Relaxed structures: W2MoSe6

Hydrostatic pressure was applied to W2MoSe6. The atoms and the lattice relaxed at each pressure.

W2MoSe6 (P-6m2), unstable to distortion according to a learned potential, relaxed in r2SCAN+D3(BJ) (VASP):
{"group": "P-6m2", "cell": {"a": 3.3, "c": 20.16}, "sites": [["Mo", "1a", 0, 0, 0], ["Se", "2g", 0, 0, 0.2409], ["Se", "2g", 0, 0, 0.4061], ["Se", "2i", "2/3", "1/3", 0.0823], ["W", "2i", "2/3", "1/3", 0.3235]]}

W2MoSe6 (P-6m2), unstable to distortion according to a learned potential, relaxed in r2SCAN+rVV10 (VASP):
{"group": "P-6m2", "cell": {"a": 3.306, "c": 20.32}, "sites": [["Mo", "1a", 0, 0, 0], ["Se", "2g", 0, 0, 0.2412], ["Se", "2g", 0, 0, 0.4053], ["Se", "2i", "2/3", "1/3", 0.0817], ["W", "2i", "2/3", "1/3", 0.3233]]}

W2MoSe6 (P-6m2), at 0.5 GPa, relaxed in r2SCAN+D3(BJ) (VASP):
{"group": "P-6m2", "cell": {"a": 3.294, "c": 19.981}, "sites": [["Mo", "1a", 0, 0, 0], ["Se", "2g", 0, 0, 0.2403], ["Se", "2g", 0, 0, 0.4071], ["Se", "2i", "2/3", "1/3", 0.083], ["W", "2i", "2/3", "1/3", 0.3237]]}

W2MoSe6 (P-6m2), at 0.5 GPa, relaxed in rev-vdW-DF2 (VASP):
{"group": "P-6m2", "cell": {"a": 3.296, "c": 20.027}, "sites": [["Mo", "1a", 0, 0, 0], ["Se", "2g", 0, 0, 0.2389], ["Se", "2g", 0, 0, 0.4075], ["Se", "2i", "2/3", "1/3", 0.0838], ["W", "2i", "2/3", "1/3", 0.3232]]}

W2MoSe6 (P-6m2), at 0.5 GPa, relaxed in r2SCAN+rVV10 (VASP):
{"group": "P-6m2", "cell": {"a": 3.3, "c": 20.12}, "sites": [["Mo", "1a", 0, 0, 0], ["Se", "2g", 0, 0, 0.2407], ["Se", "2g", 0, 0, 0.4066], ["Se", "2i", "2/3", "1/3", 0.0826], ["W", "2i", "2/3", "1/3", 0.3237]]}

W2MoSe6 (P-6m2), at 0.5 GPa, relaxed in HSE06+D3 (VASP):
{"group": "P-6m2", "cell": {"a": 3.259, "c": 20.041}, "sites": [["Mo", "1a", 0, 0, 0], ["Se", "2g", 0, 0, 0.2406], ["Se", "2g", 0, 0, 0.4068], ["Se", "2i", "2/3", "1/3", 0.0825], ["W", "2i", "2/3", "1/3", 0.3237]]}

W2MoSe6 (P-6m2), at 1 GPa, relaxed in r2SCAN+D3(BJ) (VASP):
{"group": "P-6m2", "cell": {"a": 3.288, "c": 19.839}, "sites": [["Mo", "1a", 0, 0, 0], ["Se", "2g", 0, 0, 0.2398], ["Se", "2g", 0, 0, 0.4079], ["Se", "2i", "2/3", "1/3", 0.0836], ["W", "2i", "2/3", "1/3", 0.3239]]}

W2MoSe6 (P-6m2), at 1 GPa, relaxed in rev-vdW-DF2 (VASP):
{"group": "P-6m2", "cell": {"a": 3.29, "c": 19.879}, "sites": [["Mo", "1a", 0, 0, 0], ["Se", "2g", 0, 0, 0.2383], ["Se", "2g", 0, 0, 0.4083], ["Se", "2i", "2/3", "1/3", 0.0845], ["W", "2i", "2/3", "1/3", 0.3233]]}

W2MoSe6 (P-6m2), at 1 GPa, relaxed in HSE06+D3 (VASP):
{"group": "P-6m2", "cell": {"a": 3.254, "c": 19.868}, "sites": [["Mo", "1a", 0, 0, 0], ["Se", "2g", 0, 0, 0.2399], ["Se", "2g", 0, 0, 0.4075], ["Se", "2i", "2/3", "1/3", 0.0832], ["W", "2i", "2/3", "1/3", 0.3237]]}

W2MoSe6 (P-6m2), at 1.5 GPa, relaxed in r2SCAN+D3(BJ) (VASP):
{"group": "P-6m2", "cell": {"a": 3.283, "c": 19.716}, "sites": [["Mo", "1a", 0, 0, 0], ["Se", "2g", 0, 0, 0.2393], ["Se", "2g", 0, 0, 0.4085], ["Se", "2i", "2/3", "1/3", 0.0842], ["W", "2i", "2/3", "1/3", 0.3239]]}

W2MoSe6 (P-6m2), at 1.5 GPa, relaxed in rev-vdW-DF2 (VASP):
{"group": "P-6m2", "cell": {"a": 3.284, "c": 19.751}, "sites": [["Mo", "1a", 0, 0, 0], ["Se", "2g", 0, 0, 0.2378], ["Se", "2g", 0, 0, 0.409], ["Se", "2i", "2/3", "1/3", 0.085], ["W", "2i", "2/3", "1/3", 0.3234]]}

W2MoSe6 (P-6m2), at 1.5 GPa, relaxed in r2SCAN+rVV10 (VASP):
{"group": "P-6m2", "cell": {"a": 3.289, "c": 19.829}, "sites": [["Mo", "1a", 0, 0, 0], ["Se", "2g", 0, 0, 0.2397], ["Se", "2g", 0, 0, 0.4081], ["Se", "2i", "2/3", "1/3", 0.0838], ["W", "2i", "2/3", "1/3", 0.3239]]}

W2MoSe6 (P-6m2), at 1.5 GPa, relaxed in HSE06+D3 (VASP):
{"group": "P-6m2", "cell": {"a": 3.249, "c": 19.727}, "sites": [["Mo", "1a", 0, 0, 0], ["Se", "2g", 0, 0, 0.2392], ["Se", "2g", 0, 0, 0.4082], ["Se", "2i", "2/3", "1/3", 0.0838], ["W", "2i", "2/3", "1/3", 0.3237]]}

W2MoSe6 (P-6m2), at 2 GPa, relaxed in r2SCAN+D3(BJ) (VASP):
{"group": "P-6m2", "cell": {"a": 3.278, "c": 19.608}, "sites": [["Mo", "1a", 0, 0, 0], ["Se", "2g", 0, 0, 0.2389], ["Se", "2g", 0, 0, 0.4091], ["Se", "2i", "2/3", "1/3", 0.0847], ["W", "2i", "2/3", "1/3", 0.324]]}

W2MoSe6 (P-6m2), at 2 GPa, relaxed in rev-vdW-DF2 (VASP):
{"group": "P-6m2", "cell": {"a": 3.279, "c": 19.64}, "sites": [["Mo", "1a", 0, 0, 0], ["Se", "2g", 0, 0, 0.2374], ["Se", "2g", 0, 0, 0.4096], ["Se", "2i", "2/3", "1/3", 0.0855], ["W", "2i", "2/3", "1/3", 0.3235]]}

W2MoSe6 (P-6m2), at 2 GPa, relaxed in HSE06+D3 (VASP):
{"group": "P-6m2", "cell": {"a": 3.244, "c": 19.598}, "sites": [["Mo", "1a", 0, 0, 0], ["Se", "2g", 0, 0, 0.2386], ["Se", "2g", 0, 0, 0.4087], ["Se", "2i", "2/3", "1/3", 0.0844], ["W", "2i", "2/3", "1/3", 0.3237]]}
